Relaxed structures: Cd2Zn2SSe3

One point defect at a time was put into Cd2Zn2SSe3: Se vacancy (site 3 of 3); S-on-Se antisite (site 3 of 3); S interstitial. The perfect cell has 32 atoms. Its lattice was held, and the atoms relaxed.

Cd2Zn2SSe3 (Pm), relaxed in r2SCAN (VASP):
{"group": "Pm", "cell": {"a": 6.789, "b": 4.114, "c": 7.13, "beta": 90.01}, "sites": [["Cd", "1a", 0.499, 0, 0.1574], ["Cd", "1b", 0.4996, 0.5, 0.6758], ["S", "1a", 0.6437, 0, 0.8315], ["Se", "1a", 0.1098, 0, 0.1636], ["Se", "1b", 0.1086, 0.5, 0.6697], ["Se", "1b", 0.6444, 0.5, 0.3353], ["Zn", "1a", 0.9872, 0, 0.8329], ["Zn", "1b", 0.0043, 0.5, 0.3338]]}

A neutral Se vacancy (site 3 of 3) in Cd2Zn2SSe3 (Pm), 32-atom cell, relaxed in r2SCAN (VASP):
31
Lattice="-6.7883 0 7.1288 6.79 0 7.1304 -6.7892 8.2286 -0.0008" pbc="T T T"
Zn -6.957 7.764 0.92
S -2.376 4.142 1.216
Cd -3.33 6.251 2.295
Cd -3.339 2.057 2.376
Se -6.022 6.073 2.361
Zn 0.415 2.057 4.413
Se -2.143 2.057 4.675
Se -9.193 6.177 4.768
Zn -6.749 6.213 4.761
Se -2.404 6.166 4.769
Se -5.935 4.11 5.916
Se 0.74 0.015 5.995
Cd 3.382 0.021 6.022
Se 0.74 4.099 5.995
Cd -3.223 0.082 6.053
Cd -3.223 4.032 6.054
Zn -6.956 4.579 8.05
Zn -0.206 0.107 8.342
Zn -0.206 4.007 8.342
S -2.375 8.201 8.345
S -2.547 0.209 8.467
S -2.547 3.906 8.467
Cd -3.33 6.092 9.424
Se 0.795 2.057 9.524
Se -6.021 6.27 9.49
Cd -4.298 2.057 9.789
Se -2.433 2.057 11.844
Zn -0.026 2.057 11.895
Zn -6.749 6.13 11.89
Se 0.855 0.004 13.046
Cd -3.407 4.093 13.15

A neutral Se vacancy (site 3 of 3) in Cd2Zn2SSe3 (Pm), 32-atom cell, relaxed in PBEsol (VASP):
31
Lattice="-6.7401 0 7.0784 6.7425 0 7.0806 -6.7413 8.1769 -0.0011" pbc="T T T"
Zn -6.898 7.732 0.924
S -2.366 4.113 1.209
Se -5.974 6.027 2.344
Cd -3.305 6.211 2.272
Cd -3.313 2.044 2.365
Zn 0.417 2.044 4.386
Se -2.121 2.044 4.65
Se -9.132 6.135 4.733
Se -2.391 6.13 4.734
Zn -6.696 6.167 4.73
Se 0.733 0.021 5.948
Se -5.885 4.081 5.869
Se 0.733 4.067 5.948
Cd 3.359 0.025 5.982
Cd -3.197 0.077 6.014
Cd -3.197 4.011 6.014
Zn -6.897 4.533 8.003
Zn -0.208 0.104 8.283
Zn -0.208 3.984 8.283
S -2.365 8.153 8.289
S -2.542 0.22 8.416
S -2.542 3.869 8.416
Cd -3.304 6.054 9.352
Se -5.973 6.238 9.424
Se 0.791 2.044 9.455
Cd -4.274 2.044 9.7
Se -2.429 2.044 11.741
Zn -0.026 2.044 11.811
Zn -6.695 6.098 11.809
Se 0.857 0.008 12.95
Cd -3.381 4.063 13.06

A neutral S-on-Se antisite (site 3 of 3) in Cd2Zn2SSe3 (Pm), 32-atom cell, relaxed in r2SCAN (VASP):
32
Lattice="-6.7883 0 7.1288 6.79 0 7.1304 -6.7892 8.2286 -0.0008" pbc="T T T"
Zn -0.054 0.072 1.239
S -2.394 4.1 1.211
Cd -3.418 2.057 2.311
Cd -3.389 6.16 2.31
Se -6.05 6.182 2.353
Se -2.391 2.057 4.721
Zn 0.056 2.057 4.663
Se -9.196 6.166 4.742
Se -2.407 6.177 4.743
Zn -6.749 6.165 4.758
Se 0.748 0.011 5.947
Se 0.748 4.103 5.947
Cd -3.394 0.006 5.994
Cd 3.396 0.002 6.022
Se -6.042 4.096 5.982
Cd -3.394 4.108 5.994
S -2.442 0.012 8.335
S 4.396 0.014 8.341
S -2.442 4.103 8.335
Zn -0.105 4.116 8.312
Zn -6.894 8.227 8.311
Zn -6.842 4.042 8.368
Cd -3.479 2.057 9.438
Cd -3.388 6.183 9.44
S -6.058 2.057 9.486
Se 0.724 2.057 9.479
Se -6.049 6.161 9.482
Se -2.436 2.057 11.85
Zn 0.013 2.057 11.875
Zn -6.748 6.178 11.888
Se 0.748 0.018 13.112
Cd -3.393 4.112 13.151

A neutral S-on-Se antisite (site 3 of 3) in Cd2Zn2SSe3 (Pm), 32-atom cell, relaxed in PBEsol (VASP):
32
Lattice="-6.7401 0 7.0784 6.7425 0 7.0806 -6.7413 8.1769 -0.0011" pbc="T T T"
Zn -0.053 0.073 1.231
S -2.383 4.074 1.206
Cd -3.396 2.044 2.293
Se -6.008 6.143 2.333
Cd -3.367 6.12 2.293
Zn 0.064 2.044 4.624
Se -2.375 2.044 4.688
Se -9.133 6.127 4.708
Zn -6.695 6.124 4.724
Se -2.392 6.138 4.709
Se 0.745 0.012 5.904
Se -5.996 4.07 5.941
Se 0.745 4.076 5.904
Cd -3.368 0.006 5.955
Cd 3.373 0.003 5.983
Cd -3.368 4.082 5.955
Zn -6.847 8.175 8.249
S -2.433 0.011 8.28
S 4.359 0.015 8.286
Zn -6.793 4.015 8.31
S -2.432 4.077 8.28
Zn -0.106 4.09 8.25
S -6.011 2.044 9.416
Cd -3.455 2.044 9.372
Se 0.719 2.044 9.409
Se -6.006 6.123 9.412
Cd -3.366 6.145 9.372
Se -2.419 2.044 11.767
Zn 0.022 2.044 11.79
Zn -6.693 6.142 11.803
Se 0.746 0.018 13.022
Cd -3.367 4.086 13.061

A neutral S interstitial in Cd2Zn2SSe3 (Pm), 32-atom cell, relaxed in r2SCAN (VASP):
33
Lattice="-6.7883 0 7.1288 6.79 0 7.1304 -6.7892 8.2286 -0.0008" pbc="T T T"
Zn 0.078 0.032 1.101
S -2.399 4.161 1.17
Se -5.984 6.064 2.022
Cd -3.383 2.1 2.275
Cd -3.369 6.202 2.321
Zn -6.816 6.142 4.325
Zn -0.034 2.158 4.432
S 0.911 0.053 4.678
Se -2.436 2.166 4.718
Se -9.201 6.172 4.718
Se -2.345 6.206 4.727
Se -6.069 4.235 5.802
Se 0.771 3.998 5.86
Cd -3.303 0.054 5.95
Cd -3.457 4.215 5.992
Cd 3.805 0.053 6.16
Se -5.499 7.648 6.78
Zn -6.871 4.267 8.146
Zn -0.121 4.02 8.157
S -2.426 0.042 8.326
S -2.43 4.129 8.29
S 4.575 0.033 8.53
Zn -0.157 0.062 8.61
Se -6.019 2.204 9.215
Cd -3.41 2.09 9.442
Cd -3.383 6.189 9.416
Se 0.758 2.133 9.518
Se -6.03 6.145 9.572
Se -2.378 2.092 11.847
Zn 0.065 2.122 11.885
Zn -6.706 6.119 11.928
Se 0.824 0.02 13.004
Cd -3.393 4.124 13.129

A neutral S interstitial in Cd2Zn2SSe3 (Pm), 32-atom cell, relaxed in PBEsol (VASP):
33
Lattice="-6.7401 0 7.0784 6.7425 0 7.0806 -6.7413 8.1769 -0.0011" pbc="T T T"
Zn 0.074 0.028 1.097
S -2.384 4.139 1.166
Se -5.936 6.031 2.007
Cd -3.351 2.094 2.265
Cd -3.341 6.169 2.301
Zn -6.764 6.127 4.3
Zn -0.033 2.139 4.413
S 0.953 0.066 4.623
Se -2.423 2.152 4.695
Se -9.137 6.139 4.691
Se -2.33 6.166 4.693
Se 0.775 3.98 5.813
Se -6.028 4.207 5.75
Cd -3.286 0.054 5.92
Cd -3.435 4.192 5.956
Cd 3.745 0.037 6.13
Se -5.486 7.513 6.735
Zn -0.119 4.007 8.091
Zn -6.819 4.238 8.079
S -2.418 4.105 8.237
S -2.414 0.049 8.274
S 4.533 0.036 8.476
Zn -0.151 0.084 8.539
Se -5.979 2.186 9.154
Cd -3.39 2.081 9.38
Se 0.763 2.134 9.442
Cd -3.355 6.153 9.354
Se -5.982 6.111 9.484
Se -2.37 2.062 11.77
Zn 0.064 2.102 11.795
Zn -6.651 6.084 11.839
Se 0.818 0.019 12.91
Cd -3.358 4.091 13.038
